Relaxed structures: CdHg2S3

In CdHg2S3, one Hg atom in 12 was replaced by Cu, Ag or In. All runs used one cell of 36 atoms, in which the atoms and the lattice relaxed.

Cu substituting for Hg in CdHg2S3 (Cmc21), 1 in 12, spin-polarized, relaxed in r2SCAN:
36
Lattice="-6.2082 3.5847 -6.79 6.2139 3.5866 -6.7942 0.0012 -7.1758 -6.7945" pbc="T T T"
Hg -2.098 -1.209 -17.112
Hg 2.077 -1.248 -16.961
Cd -0.009 2.394 -16.983
Hg 4.151 -2.465 -13.578
Hg -4.131 -2.393 -13.562
Cd 0.026 -2.442 -13.579
Hg -2.124 1.232 -13.571
Hg 2.072 1.201 -13.628
Cd -0.044 4.776 -13.589
S -2.034 -1.195 -12.741
S 2.076 -1.199 -12.727
S 0.004 2.394 -12.697
Cd 0.038 -4.804 -10.274
Hg -4.15 2.411 -10.316
Hg -2.031 -1.181 -10.164
Hg 2.086 -1.105 -10.165
Hg 4.066 2.326 -10.167
Cd 0.038 2.364 -10.151
S -4.145 -2.396 -9.374
S 4.148 -2.412 -9.359
S 0.026 -2.432 -9.347
S -2.083 1.222 -9.342
S -0.031 4.771 -9.333
S 2.049 1.205 -9.114
Cd 0.03 -2.351 -6.801
Cu 2.066 1.201 -6.802
Hg -1.996 1.252 -6.756
S 2.054 -0.98 -6.055
S 3.969 2.268 -6.057
S 0.198 2.309 -6.014
S -0.011 -4.752 -5.944
S -2.061 -1.193 -5.934
S -4.162 2.365 -5.948
S 0.012 -2.394 -2.551
S -2.025 1.189 -2.568
S 2.068 1.192 -2.535

Cu substituting for Hg in CdHg2S3 (Cmc21), 1 in 12, spin-polarized, relaxed in PBEsol:
36
Lattice="-6.1551 3.5543 -6.7226 6.1583 3.5546 -6.7254 0.0013 -7.1109 -6.725" pbc="T T T"
Hg -2.076 -1.197 -16.936
Hg 2.056 -1.229 -16.797
Cd -0.011 2.375 -16.811
Hg 2.052 1.191 -13.482
Hg -4.1 -2.368 -13.43
Cd 0.023 -2.422 -13.438
Hg 4.112 -2.444 -13.438
Hg -2.108 1.228 -13.434
Cd -0.048 4.74 -13.447
S -2.02 -1.181 -12.617
S 2.056 -1.187 -12.596
S 0.003 2.375 -12.569
Cd 0.033 -4.759 -10.175
Hg -4.114 2.388 -10.21
Hg -2.017 -1.173 -10.07
Hg 2.063 -1.097 -10.059
Hg 4.031 2.309 -10.059
Cd 0.041 2.343 -10.045
S -4.109 -2.372 -9.277
S 0.022 -2.408 -9.252
S 4.11 -2.39 -9.264
S -2.065 1.21 -9.251
S -0.03 4.731 -9.241
S 2.032 1.193 -9.014
Cd 0.034 -2.329 -6.726
Hg -1.976 1.237 -6.694
Cu 2.049 1.19 -6.734
S 2.036 -0.968 -5.996
S 3.929 2.248 -5.997
S 0.198 2.285 -5.961
S -0.012 -4.711 -5.884
S -2.044 -1.182 -5.871
S -4.122 2.347 -5.892
S 0.013 -2.371 -2.524
S -2.011 1.181 -2.541
S 2.048 1.183 -2.515

Ag substituting for Hg in CdHg2S3 (Cmc21), 1 in 12, relaxed in r2SCAN:
36
Lattice="-6.2497 3.6093 -6.8186 6.2481 3.6061 -6.8188 0.0019 -7.2159 -6.8189" pbc="T T T"
Hg -2.087 -1.202 -17.102
Hg 2.083 -1.237 -17.03
Cd -0.01 2.412 -17.043
Hg 2.083 1.208 -13.66
Hg 4.19 -2.46 -13.63
Hg -4.161 -2.402 -13.623
Cd 0.002 -2.428 -13.635
Hg -2.137 1.22 -13.629
Cd -0.018 4.815 -13.642
S -2.062 -1.202 -12.787
S 2.086 -1.213 -12.817
S -0.008 2.414 -12.794
Cd 0.011 -4.816 -10.252
Hg 2.093 -1.15 -10.251
Hg -4.174 2.398 -10.283
Hg 4.116 2.366 -10.251
Hg -2.054 -1.2 -10.209
Cd 0.01 2.393 -10.247
S -4.175 -2.404 -9.405
S 0.024 -2.426 -9.37
S 4.168 -2.406 -9.386
S -2.078 1.217 -9.377
S 2.058 1.212 -9.353
S -0.016 4.786 -9.366
Cd 0.019 -2.394 -6.821
Ag 2.072 1.213 -6.834
Hg -2.035 1.261 -6.798
S -0.001 -4.787 -5.956
S -2.069 -1.193 -5.998
S 2.064 -1.16 -5.993
S -4.184 2.394 -5.969
S 0.04 2.416 -5.958
S 4.145 2.366 -5.993
S -0.008 -2.411 -2.553
S -2.059 1.193 -2.568
S 2.077 1.199 -2.553

Ag substituting for Hg in CdHg2S3 (Cmc21), 1 in 12, relaxed in PBEsol:
36
Lattice="-6.1897 3.5744 -6.7544 6.1895 3.573 -6.7549 0.0011 -7.1476 -6.7548" pbc="T T T"
Hg -2.063 -1.192 -16.944
Hg 2.064 -1.222 -16.873
Cd -0.01 2.389 -16.882
Hg -4.124 -2.379 -13.502
Cd 0.001 -2.409 -13.504
Hg 4.148 -2.431 -13.501
Hg -2.112 1.21 -13.501
Hg 2.062 1.196 -13.53
Cd -0.022 4.773 -13.51
S -2.045 -1.191 -12.668
S 2.065 -1.201 -12.693
S -0.007 2.392 -12.672
Cd 0.009 -4.77 -10.162
Hg 2.07 -1.141 -10.151
Hg 4.08 2.345 -10.151
Hg -4.133 2.374 -10.188
Hg -2.037 -1.188 -10.117
Cd 0.017 2.368 -10.146
S -4.134 -2.381 -9.315
S 0.022 -2.403 -9.283
S 4.127 -2.384 -9.297
S -2.057 1.205 -9.29
S -0.014 4.742 -9.278
S 2.043 1.199 -9.247
Cd 0.023 -2.37 -6.755
Ag 2.052 1.202 -6.768
Hg -2.019 1.242 -6.735
S -0.001 -4.743 -5.901
S -2.05 -1.183 -5.938
S 2.047 -1.133 -5.943
S 4.09 2.341 -5.944
S -4.143 2.373 -5.914
S 0.051 2.382 -5.911
S -0.006 -2.386 -2.528
S -2.04 1.182 -2.543
S 2.059 1.189 -2.534

In substituting for Hg in CdHg2S3 (Cmc21), 1 in 12, relaxed in r2SCAN:
36
Lattice="-6.2827 3.6304 -6.866 6.2798 3.6268 -6.8653 0.0017 -7.2541 -6.864" pbc="T T T"
Hg 2.089 -1.19 -17.197
Cd 0.008 2.414 -17.189
Hg -2.085 -1.221 -17.131
Hg -4.195 -2.402 -13.77
Hg 4.167 -2.31 -13.768
Hg -1.994 1.199 -13.759
Hg 2.083 1.222 -13.751
Cd 0.01 -2.407 -13.747
Cd -0.006 4.832 -13.734
S -2.081 -1.217 -12.906
S 2.06 -1.199 -12.845
S 0.017 2.46 -12.809
Cd -0.006 -4.829 -10.315
Hg 2.076 -1.278 -10.281
Hg -2.12 -1.226 -10.337
Hg -4.189 2.418 -10.269
Cd 0.008 2.426 -10.262
Hg 4.248 2.435 -10.281
S 4.215 -2.414 -9.462
S -2.078 1.207 -9.479
S -4.209 -2.41 -9.446
S -0.03 -2.445 -9.427
S 2.092 1.206 -9.357
S 0.007 4.824 -9.43
Cd -0.007 -2.413 -6.878
Hg -2.185 1.135 -6.922
In 2.094 1.215 -6.851
S 2.096 -1.154 -6.05
S 0.008 -4.808 -6.002
S -2.079 -1.234 -5.98
S -4.209 2.428 -6.039
S 0.04 2.395 -6.038
S 4.14 2.405 -6.049
S 0.017 -2.46 -2.554
S -2.088 1.229 -2.601
S 2.066 1.221 -2.619

In substituting for Hg in CdHg2S3 (Cmc21), 1 in 12, relaxed in PBEsol:
36
Lattice="-6.2253 3.5964 -6.7999 6.2235 3.594 -6.7996 0.0013 -7.1882 -6.7986" pbc="T T T"
Hg -2.07 -1.208 -16.97
Hg 2.07 -1.181 -17.025
Cd 0.009 2.392 -17.022
Hg -4.157 -2.384 -13.624
Cd 0.009 -2.378 -13.617
Hg 4.132 -2.318 -13.633
Hg -2 1.194 -13.627
Hg 2.067 1.208 -13.612
Cd 0.005 4.781 -13.608
S -2.064 -1.203 -12.777
S 2.049 -1.19 -12.73
S 0.013 2.427 -12.7
Cd -0.003 -4.787 -10.205
Hg 2.06 -1.253 -10.187
Hg -2.095 -1.213 -10.229
Hg -4.153 2.396 -10.172
Cd -0.001 2.407 -10.175
Hg 4.199 2.41 -10.187
S -4.168 -2.389 -9.356
S 4.174 -2.391 -9.373
S -2.061 1.195 -9.384
S -0.024 -2.418 -9.341
S 2.072 1.197 -9.296
S 0.008 4.782 -9.344
Cd -0.015 -2.396 -6.815
Hg -2.134 1.145 -6.845
In 2.075 1.202 -6.793
S 2.074 -1.161 -5.983
S -4.165 2.4 -5.976
S 0.029 2.383 -5.971
S 4.12 2.386 -5.982
S 0.004 -4.77 -5.947
S -2.063 -1.217 -5.931
S -2.07 1.215 -2.576
S 2.052 1.207 -2.582
S 0.012 -2.432 -2.537
